Ti3Au3Zn3AlGa2 (P-1)

This crystal was built from TiAuZnGa (Pmmm) by replacing 33.3% of the Ga by Al in an ordered pattern.

Method
The DFT code relaxed the cell in r2SCAN, with the DFT code's soft PAW datasets, plane waves to 500 eV, Gaussian smearing of 0.1 eV. A copy was also relaxed with the hybrid HSE06 and the machine-learned potential PET-OMAD-S.

Computing times, on virtual CPUs of a shared AMD EPYC server
Method | k-points | One run
r2SCAN | 6×6×4 | 2.1 min on 1 CPU
r2SCAN+D3(BJ)-ATM | 6×6×4 | 2 min on 1 CPU
HSE06 | 6×6×4 | 2.5 min on 6 CPUs
PET-OMAD-S | n/a | under 1 s on 1 CPU
One run is the wall time to compute the 12-atom cell from scratch, at fixed geometry with those k-points, plus any analysis of its bands, orbitals and charges, which differs between methods.

HSE06 tends to make a metal's bands too wide and its moments too large, so a GGA is often nearer to measurement. The density of states is a broadened average over interpolated bands, and can be 20% or more from the value at the Fermi level itself.

Structure
The crystal is triclinic (P-1). Its primitive cell in extended XYZ format, in Å:
12
Lattice="3.8883 -3.9559 0.0004 -3.8854 0.0032 -4.0657 3.8837 3.9516 -4.0671" pbc="T T T"
Ti 3.861 3.922 -4.079
Ti 0 0.001 -4.066
Ti 3.909 0.028 -4.054
Zn -1.946 -0.004 -2.06
Zn 1.943 -0.001 -2.033
Zn 1.947 0.006 -6.072
Al 1.945 -1.977 -4.066
Ga 1.939 1.979 -4.078
Ga 1.945 1.975 -8.121
Au 0.037 -1.984 -2.069
Au 3.887 -1.979 -2.033
Au -0.036 1.986 -6.064

Properties
Formation energy (eV/atom): r2SCAN gives −0.391, HSE06 gives −0.364, PET-OMAD-S gives −0.394
Volume per atom (Å³): r2SCAN gives 15.62, HSE06 gives 15.76, PET-OMAD-S gives 15.34
Bulk modulus (GPa): r2SCAN gives 133, PET-OMAD-S gives 124
Density of states within 0.4 eV of E_F (states/eV per atom): r2SCAN gives 0.55, HSE06 gives 0.45
Shear modulus (GPa): r2SCAN gives 62, PET-OMAD-S gives 48
Debye temperature from elasticity (K): r2SCAN gives 335, PET-OMAD-S gives 295

It has no band gap in r2SCAN, and the states at the Fermi level are mainly Ti d. It has none in HSE06 either.

Stability
At 0 K, PBEsol in a DFT program finds no imaginary vibration at the zone centre.